Relaxed structures: Cs2SrSn2Se4

In Cs2SrSn2Se4, a fraction x of the Sn atoms was replaced by Ge. Every composition used one cell of 9 atoms with 2 of these sites, and the atoms and the lattice relaxed.

Cs2SrSn2Se4 (C2/m), relaxed in r2SCAN (VASP):
{"group": "C2/m", "cell": {"a": 18.442, "b": 4.279, "c": 9.165, "beta": 117.62}, "sites": [["Cs", "4i", 0.1185, 0, 0.5455], ["Se", "4i", 0.0443, 0.5, 0.8016], ["Se", "4i", 0.1857, 0, 0.2359], ["Sn", "4i", 0.1942, 0.5, 0.0467], ["Sr", "2a", 0, 0, 0]]}

Cs2SrSn2Se4 (C2/m), relaxed in PBEsol (GPAW):
{"group": "C2/m", "cell": {"a": 18.089, "b": 4.223, "c": 9.008, "beta": 117.57}, "sites": [["Cs", "4i", 0.1182, 0, 0.546], ["Se", "4i", 0.0433, 0.5, 0.7972], ["Se", "4i", 0.1873, 0, 0.2397], ["Sn", "4i", 0.1955, 0.5, 0.046], ["Sr", "2a", 0, 0, 0]]}

Cs2SrSnGeSe4 (Cm), relaxed in PBEsol (GPAW):
{"group": "Cm", "cell": {"a": 17.746, "b": 4.13, "c": 8.963, "beta": 117.22}, "sites": [["Cs", "2a", 0.1188, 0, 0.5412], ["Cs", "2a", 0.3792, 0.5, 0.4496], ["Ge", "2a", 0.1947, 0.5, 0.0499], ["Se", "2a", 0.0536, 0.5, 0.8071], ["Se", "2a", 0.1894, 0, 0.2295], ["Se", "2a", 0.3108, 0.5, 0.7613], ["Se", "2a", 0.4547, 0, 0.2032], ["Sn", "2a", 0.2985, 0, 0.9593], ["Sr", "2a", 0.0003, 0, 0.9989]]}

Cs2SrGe2Se4 (C2/m), relaxed in PBEsol (GPAW):
{"group": "C2/m", "cell": {"a": 17.474, "b": 4.042, "c": 8.919, "beta": 117.04}, "sites": [["Cs", "4i", 0.1205, 0, 0.5438], ["Ge", "4i", 0.2, 0.5, 0.0431], ["Se", "4i", 0.0548, 0.5, 0.8056], ["Se", "4i", 0.1911, 0, 0.228], ["Sr", "2a", 0, 0, 0]]}
